Tetragonal La3PtTe2 from first principles

The starting structure is a calculated one from the Alexandria database (agm005755579).

Method
r2SCAN: meta-GGA DFT (our DFT code), gave the structure
HSE06: hybrid DFT (our DFT code), at the r2SCAN geometry
PBEsol: plane-wave DFT (our DFT code), relaxed for itself
PET-OMat-S: machine-learned potential, relaxed for itself

Computing times, on virtual CPUs of a shared AMD EPYC server
Method | k-points | One run
r2SCAN (our DFT code) | 8×8×8 | 79 s on 1 CPU
r2SCAN (VASP) | 8×8×8 | not given
PBEsol (our DFT code) | 8×8×8 | 41 s on 1 CPU
TM (VASP) | 8×8×8 | not given
r2SCAN (our DFT code, second run) | 8×8×8 | 53 s on 1 CPU
HSE06 (our DFT code) | 8×8×8 | 46 s on 12 CPUs
PET-OMat-S | n/a | under 1 s on 1 CPU
One run is the wall time to compute the 6-atom cell from scratch, at fixed geometry with those k-points, plus any analysis of its bands, orbitals and charges, which differs between methods.

HSE06 tends to make a metal's bands too wide and its moments too large, so a GGA is often nearer to measurement. The density of states is a broadened average over interpolated bands, and can be 20% or more from the value at the Fermi level itself.

Structure
The crystal is tetragonal (I4/mmm). Its primitive cell in extended XYZ format, in Å:
6
Lattice="0 -4.5725 0 -4.5725 0 0 2.2863 -2.2863 -9.3816" pbc="T T T"
Te -2.286 -2.286 -6.122
Te 0 -4.573 -3.259
La 0 0 0
La -2.286 -2.286 -2.735
La 0 -4.573 -6.647
Pt -2.286 -2.286 0

Stability
At 0 K, PBEsol finds no imaginary vibration at the zone centre.

Properties
Formation energy (eV/atom): r2SCAN gives −1.596, PBEsol gives −1.344, PET-OMat-S gives −1.398
Volume per atom (Å³): r2SCAN gives 32.69, PBEsol gives 30.88, PET-OMat-S gives 32.30
Bulk modulus (GPa): PBEsol gives 63, PET-OMat-S gives 56
Density of states at E_F (states/eV per atom): r2SCAN gives 0.87, HSE06 gives 0.54, PBEsol gives 1.00
Shear modulus (GPa): PBEsol gives 27, PET-OMat-S gives 22
Debye temperature from elasticity (K): PBEsol gives 197, PET-OMat-S gives 180
Highest phonon at Γ (cm⁻¹): PBEsol gives 157, PET-OMat-S gives 143

It has no band gap in r2SCAN. It has none in HSE06 either.